Crystal record: K2NiCl4 (P4/mmm)

K2NiCl4 was modelled from K2PdCl4 (P4/mmm) by replacing Pd by Ni.

Method
Structure relaxed by r2SCAN in our DFT code. Also run on that structure: the hybrid HSE06 (VASP). Relaxed separately: PBEsol (VASP) and the machine-learned potential PET-OMat-S+D3(BJ).

Computing times, on virtual CPUs of a shared Intel Xeon (Granite Rapids) server
Method | k-points | One run
r2SCAN (our DFT code) | 4×4×7 | 75 s on 1 CPU
r2SCAN (VASP) | 4×4×7 | not given
PBEsol (VASP) | 4×4×7 | not given
r2SCAN+rVV10 (our DFT code) | 4×4×7 | 36 s on 1 CPU
HSE06 (VASP) | 2×2×4 | not given
PET-OMat-S+D3(BJ) | n/a | under 1 s on 1 CPU
One run is the wall time to compute the 7-atom cell from scratch, at fixed geometry with those k-points, plus any analysis of its bands, orbitals and charges, which differs between methods.

The properties listed below are for a state with no moment on Ni.

Structure
The crystal is tetragonal, P4/mmm (No. 123), with a = 6.971 Å, c = 4.111 Å. Its sites are Cl 4j (0.222, 0.222, 0); K 2e (0, 1/2, 1/2); Ni 1a (0, 0, 0). K has 8 Cl at 3.22 Å; Ni has 4 Cl at 2.19 Å.

Properties
Property | r2SCAN | HSE06 | PBEsol | PET-OMat-S+D3(BJ)
Band gap (eV) | 0.90 | 3.45 | 0.56 | n/a
Formation energy (eV/atom) | −1.632 | n/a | −1.406 | −1.613
Volume per atom (Å³) | 28.54 | n/a | 27.84 | 27.80
Bulk modulus (GPa) | n/a | n/a | n/a | 16
Highest TO phonon at Γ (cm⁻¹) | n/a | n/a | 371 | 353

In r2SCAN the gap is indirect; the valence edge is mainly Ni d; the conduction edge is mainly Ni d and Cl p.

Stability
At 0 K, PBEsol finds no imaginary vibration at the zone centre.